Relaxed structures: Ga4PN3

In Ga4PN3, one P atom in 4 was replaced by S or Se. All runs used one cell of 32 atoms, in which the atoms and the lattice relaxed.

S substituting for P in Ga4PN3 (P-43m), 1 in 4, relaxed in PBEsol (VASP):
{"group": "I-43m", "cell": {"a": 9.479}, "sites": [["Ga", "8c", 0.1392, 0.1392, 0.1392], ["Ga", "24g", 0.1359, 0.1359, 0.6359], ["N", "24g", 0.0001, 0.2484, 0.2484], ["P", "6b", 0, 0, 0.5], ["S", "2a", 0, 0, 0]]}

Se substituting for P in Ga4PN3 (P-43m), 1 in 4, relaxed in PBEsol (VASP):
{"group": "I-43m", "cell": {"a": 9.513}, "sites": [["Ga", "8c", 0.143, 0.143, 0.143], ["Ga", "24g", 0.1351, 0.1351, 0.6359], ["N", "24g", 0.0002, 0.2497, 0.2497], ["P", "6b", 0, 0, 0.5], ["Se", "2a", 0, 0, 0]]}
